Relaxed structures: NpS

In NpS, a fraction x of the S atoms was replaced by O. Every composition used one cell of 8 atoms with 4 of these sites, and the atoms and the lattice relaxed.

NpS (Fm-3m), spin-polarized, relaxed in LDA+U:
{"group": "Fm-3m", "cell": {"a": 5.507}, "sites": [["Np", "4a", 0, 0, 0], ["S", "4b", 0, 0, 0.5]]}

Np4S3O (Pm-3m), spin-polarized, unstable to distortion according to a learned potential, relaxed in r2SCAN:
{"group": "Pm-3m", "cell": {"a": 5.479}, "sites": [["Np", "1a", 0, 0, 0], ["Np", "3c", 0, 0.5, 0.5], ["O", "1b", 0.5, 0.5, 0.5], ["S", "3d", 0, 0, 0.5]]}

Np2SO (P4/mmm), spin-polarized, relaxed in PBEsol:
{"group": "P4/mmm", "cell": {"a": 3.624, "c": 5.144}, "sites": [["Np", "1a", 0, 0, 0], ["Np", "1d", 0.5, 0.5, 0.5], ["O", "1b", 0, 0, 0.5], ["S", "1c", 0.5, 0.5, 0]]}

Np2SO (P4/mmm), spin-polarized, relaxed in LDA+U:
{"group": "P4/mmm", "cell": {"a": 3.723, "c": 5.348}, "sites": [["Np", "1a", 0, 0, 0], ["Np", "1d", 0.5, 0.5, 0.5], ["O", "1b", 0, 0, 0.5], ["S", "1c", 0.5, 0.5, 0]]}

Np2SO (P4/mmm), spin-polarized, relaxed in r2SCAN:
{"group": "P4/mmm", "cell": {"a": 3.754, "c": 5.369}, "sites": [["Np", "1a", 0, 0, 0], ["Np", "1d", 0.5, 0.5, 0.5], ["O", "1b", 0, 0, 0.5], ["S", "1c", 0.5, 0.5, 0]]}

Np4SO3 (Pm-3m), spin-polarized, relaxed in LDA+U (doubtful):
{"group": "Pm-3m", "cell": {"a": 5.115}, "sites": [["Np", "1b", 0.5, 0.5, 0.5], ["Np", "3d", 0, 0, 0.5], ["O", "3c", 0, 0.5, 0.5], ["S", "1a", 0, 0, 0]]}

Np4SO3 (Pm-3m), spin-polarized, relaxed in r2SCAN (doubtful):
{"group": "Pm-3m", "cell": {"a": 5.15}, "sites": [["Np", "1b", 0.5, 0.5, 0.5], ["Np", "3d", 0, 0, 0.5], ["O", "3c", 0, 0.5, 0.5], ["S", "1a", 0, 0, 0]]}

NpO (Fm-3m), spin-polarized, relaxed in PBEsol:
{"group": "Fm-3m", "cell": {"a": 4.787}, "sites": [["Np", "4a", 0, 0, 0], ["O", "4b", 0, 0, 0.5]]}

NpO (Fm-3m), spin-polarized, relaxed in LDA+U:
{"group": "Fm-3m", "cell": {"a": 4.848}, "sites": [["Np", "4a", 0, 0, 0], ["O", "4b", 0, 0, 0.5]]}

NpO (Fm-3m), spin-polarized, relaxed in r2SCAN:
{"group": "Fm-3m", "cell": {"a": 4.902}, "sites": [["Np", "4a", 0, 0, 0], ["O", "4b", 0, 0, 0.5]]}
